Crystal record: Sr4Se3 (R-3m)

Sr4Se3 was built from Sr4Te3 (R-3m) by replacing Te by Se.

We optimised the atoms and lattice with plane-wave PBEsol, keeping the symmetry. For comparison we relaxed it with the machine-learned potential PET-OMat-S, r2SCAN and the hybrid HSE06.

Computing times, on virtual CPUs of a shared AMD EPYC server
Method | k-points | One run
PBEsol | 10×10×3 | 74 s on 1 CPU
r2SCAN | 10×10×3 | 59 s on 1 CPU
HSE06 | 10×10×3 | 71 s on 8 CPUs
PET-OMat-S | n/a | under 1 s on 1 CPU
One run is the wall time to compute the 7-atom cell from scratch, at fixed geometry with those k-points, plus any analysis of its bands, orbitals and charges, which differs between methods.

HSE06 tends to make a metal's bands too wide and its moments too large, so a GGA is often nearer to measurement. The density of states is a broadened average over interpolated bands, and can be 20% or more from the value at the Fermi level itself.

The crystal is trigonal (R-3m). Its primitive cell in extended XYZ format, in Å:
7
Lattice="-0.0001 4.3491 0.0001 -3.7664 2.1746 0.0001 1.2553 -2.1743 14.3006" pbc="T T T"
Sr 0 0 5.383
Sr -2.511 4.349 8.917
Sr -1.255 2.174 1.78
Sr -1.256 2.175 12.521
Se 0 0 0
Se 0 0 10.692
Se -2.511 4.349 3.609

At 0 K, PBEsol finds no imaginary vibration at the zone centre.

Property | PBEsol | PET-OMat-S | r2SCAN | HSE06
Formation energy (eV/atom) | −1.741 | −1.718 | −1.998 | −1.900
Volume per atom (Å³) | 33.46 | 35.33 | 34.86 | 34.79
Bulk modulus (GPa) | 34 | 26 | 34 | 33
Density of states at E_F (states/eV per atom) | 0.29 | n/a | 0.19 | n/a
Shear modulus (GPa) | 18 | 14 | 19 | 19
Debye temperature from elasticity (K) | 214 | 192 | 221 | 223
Highest phonon at Γ (cm⁻¹) | 168 | 166 | 175 | 179

It has no band gap in PBEsol, and the states at the Fermi level are mainly Sr d.